Relaxed structures: La2GaAl5

Films of La2GaAl5 with (010) faces were cut to different thicknesses. Each has the bulk's composition, and bare surfaces. Indices refer to the conventional cell of the ordered crystal (Amm2). On the hexagonal axes of the simpler crystal in which Al and Ga aren't told apart, (010) is of the type {11-20}. The in-plane lattice was held at the bulk's, and all atoms relaxed.

The (010) surface of La2GaAl5 (Amm2), 6.6 Å film, relaxed in r2SCAN:
16
Lattice="11.6652 0 0 0 4.5508 0 0 0 19.0502" pbc="T T F"
Al 8.891 0 6.568
Al 10.548 2.275 6.612
Ga 11.302 0 7.819
Al 8.132 2.275 7.803
La 5.919 0 7.985
La 1.816 2.275 8.011
Al 8.968 0 9.276
Al 10.442 2.275 9.333
Al 4.609 2.275 9.717
Al 3.136 0 9.775
La 7.649 2.275 11.04
La 0.087 0 11.065
Ga 5.47 0 11.231
Al 2.3 2.275 11.247
Al 4.716 2.275 12.439
Al 3.058 0 12.482

The (010) surface of La2GaAl5 (Amm2), 6.6 Å film, relaxed in PBEsol:
16
Lattice="11.4758 0 0 0 4.5556 0 0 0 19.0502" pbc="T T F"
Al 8.756 0 6.608
Al 10.365 2.278 6.631
La 5.788 0 7.913
La 1.817 2.278 7.935
Al 7.95 2.278 7.926
Ga 11.17 0 7.955
Al 8.774 0 9.343
Al 10.328 2.278 9.376
Al 3.036 0 9.707
Al 4.59 2.278 9.674
La 0.05 0 11.137
Ga 5.432 0 11.095
Al 2.212 2.278 11.124
La 7.555 2.278 11.115
Al 3.018 0 12.442
Al 4.627 2.278 12.419

The (010) surface of La2GaAl5 (Amm2), 9.9 Å film, relaxed in r2SCAN:
24
Lattice="11.6652 0 0 0 4.5508 0 0 0 22.3424" pbc="T T F"
Al 8.898 0 6.525
Al 10.516 2.275 6.553
Ga 11.317 0 7.768
Al 8.122 2.275 7.788
La 5.916 0 7.987
La 1.82 2.275 7.982
Al 8.986 0 9.222
Al 10.454 2.275 9.258
Al 3.107 0 9.786
Al 4.641 2.275 9.783
La 0.037 0 11.171
Ga 5.463 0 11.171
Al 2.289 2.275 11.171
La 7.718 2.275 11.171
Al 3.107 0 12.556
Al 4.641 2.275 12.56
Al 8.986 0 13.12
Al 10.454 2.275 13.085
La 5.916 0 14.356
La 1.82 2.275 14.36
Ga 11.317 0 14.574
Al 8.122 2.275 14.555
Al 8.898 0 15.817
Al 10.516 2.275 15.79

The (010) surface of La2GaAl5 (Amm2), 9.9 Å film, relaxed in PBEsol:
24
Lattice="11.4758 0 0 0 4.5556 0 0 0 22.3424" pbc="T T F"
Al 8.741 0 6.587
Al 10.362 2.278 6.607
Ga 11.172 0 7.852
Al 7.951 2.278 7.863
La 5.791 0 8.011
La 1.819 2.278 8.002
Al 8.81 0 9.305
Al 10.316 2.278 9.331
Al 3.036 0 9.781
Al 4.586 2.278 9.78
La 0.039 0 11.171
Ga 5.414 0 11.171
Al 2.208 2.278 11.171
La 7.587 2.278 11.171
Al 3.036 0 12.561
Al 4.586 2.278 12.562
Al 8.81 0 13.037
Al 10.316 2.278 13.011
La 5.791 0 14.331
La 1.819 2.278 14.34
Ga 11.172 0 14.49
Al 7.951 2.278 14.479
Al 10.362 2.278 15.736
Al 8.741 0 15.755

The (010) surface of La2GaAl5 (Amm2), 13.2 Å film, relaxed in r2SCAN:
32
Lattice="11.6652 0 0 0 4.5508 0 0 0 25.6345" pbc="T T F"
Al 8.912 0 6.493
Al 10.507 2.275 6.517
Ga 11.315 0 7.777
Al 8.129 2.275 7.791
La 1.816 2.275 7.949
La 5.921 0 7.953
Al 8.991 0 9.204
Al 10.462 2.275 9.235
Al 3.099 0 9.758
Al 4.635 2.275 9.75
Ga 5.461 0 11.118
Al 2.286 2.275 11.137
La 0.009 0 11.189
La 7.738 2.275 11.174
Al 3.109 0 12.502
Al 4.653 2.275 12.507
Al 8.941 0 13.133
Al 10.486 2.275 13.128
La 5.842 0 14.446
Ga 11.294 0 14.517
La 1.905 2.275 14.461
Al 8.119 2.275 14.498
Al 8.932 0 15.876
Al 10.468 2.275 15.884
Al 3.158 0 16.431
Al 4.629 2.275 16.399
La 0.088 0 17.682
La 7.648 2.275 17.685
Al 2.297 2.275 17.844
Ga 5.483 0 17.857
Al 3.079 0 19.142
Al 4.674 2.275 19.118

The (010) surface of La2GaAl5 (Amm2), 13.2 Å film, relaxed in PBEsol:
32
Lattice="11.4758 0 0 0 4.5556 0 0 0 25.6345" pbc="T T F"
Al 8.753 0 6.581
Al 10.354 2.278 6.603
Ga 11.172 0 7.892
Al 7.96 2.278 7.896
La 5.798 0 8.013
La 1.813 2.278 8.008
Al 8.812 0 9.316
Al 10.325 2.278 9.342
Al 3.025 0 9.789
Al 4.585 2.278 9.784
La 0.017 0 11.219
Ga 5.409 0 11.151
Al 2.209 2.278 11.169
La 7.602 2.278 11.203
Al 3.039 0 12.554
Al 4.595 2.278 12.56
Al 8.777 0 13.08
Al 10.333 2.278 13.075
La 5.755 0 14.416
La 1.864 2.278 14.432
Ga 11.147 0 14.483
Al 7.947 2.278 14.466
Al 8.763 0 15.845
Al 10.323 2.278 15.851
Al 3.074 0 16.319
Al 4.587 2.278 16.293
La 0.06 0 17.621
La 7.551 2.278 17.627
Ga 5.434 0 17.742
Al 2.222 2.278 17.738
Al 4.616 2.278 19.032
Al 3.015 0 19.054

The (010) surface of La2GaAl5 (Amm2), 16.5 Å film, relaxed in r2SCAN:
40
Lattice="11.6652 0 0 0 4.5508 0 0 0 28.9267" pbc="T T F"
Al 8.925 0 6.45
Al 10.505 2.275 6.477
Ga 11.33 0 7.762
Al 8.126 2.275 7.763
La 5.921 0 7.92
La 1.823 2.275 7.907
Al 8.984 0 9.163
Al 10.47 2.275 9.193
Al 3.101 0 9.728
Al 4.631 2.275 9.721
Ga 5.465 0 11.097
Al 2.281 2.275 11.111
La 7.734 2.275 11.145
La 0.009 0 11.162
Al 3.101 0 12.471
Al 4.659 2.275 12.474
Al 8.935 0 13.105
Al 10.479 2.275 13.101
La 5.815 0 14.463
Ga 11.296 0 14.463
La 1.922 2.275 14.463
Al 8.111 2.275 14.463
Al 8.935 0 15.822
Al 10.479 2.275 15.825
Al 3.101 0 16.456
Al 4.659 2.275 16.453
La 0.009 0 17.765
Ga 5.465 0 17.83
Al 2.281 2.275 17.816
La 7.734 2.275 17.782
Al 3.101 0 19.199
Al 4.631 2.275 19.206
Al 10.47 2.275 19.734
Al 8.984 0 19.764
La 5.921 0 21.007
La 1.823 2.275 21.019
Ga 11.33 0 21.165
Al 8.126 2.275 21.164
Al 8.925 0 22.477
Al 10.505 2.275 22.45

The (010) surface of La2GaAl5 (Amm2), 16.5 Å film, relaxed in PBEsol:
40
Lattice="11.4758 0 0 0 4.5556 0 0 0 28.9267" pbc="T T F"
Al 8.764 0 6.584
Al 10.349 2.278 6.609
Ga 11.184 0 7.908
Al 7.957 2.278 7.906
La 5.801 0 8.021
La 1.817 2.278 8.008
Al 8.81 0 9.319
Al 10.33 2.278 9.346
Al 3.03 0 9.796
Al 4.581 2.278 9.792
La 0.017 0 11.227
Ga 5.411 0 11.168
Al 2.205 2.278 11.18
La 7.6 2.278 11.209
Al 3.032 0 12.557
Al 4.603 2.278 12.561
Al 8.768 0 13.089
Al 10.33 2.278 13.087
La 5.732 0 14.463
Ga 11.146 0 14.463
La 1.878 2.278 14.463
Al 7.943 2.278 14.463
Al 8.768 0 15.838
Al 10.33 2.278 15.84
Al 3.032 0 16.369
Al 4.603 2.278 16.365
La 0.017 0 17.7
Al 2.205 2.278 17.747
La 7.6 2.278 17.718
Ga 5.411 0 17.759
Al 3.03 0 19.131
Al 4.581 2.278 19.135
Al 8.81 0 19.607
Al 10.33 2.278 19.581
La 5.801 0 20.905
La 1.817 2.278 20.919
Ga 11.184 0 21.019
Al 7.957 2.278 21.02
Al 8.764 0 22.343
Al 10.349 2.278 22.318
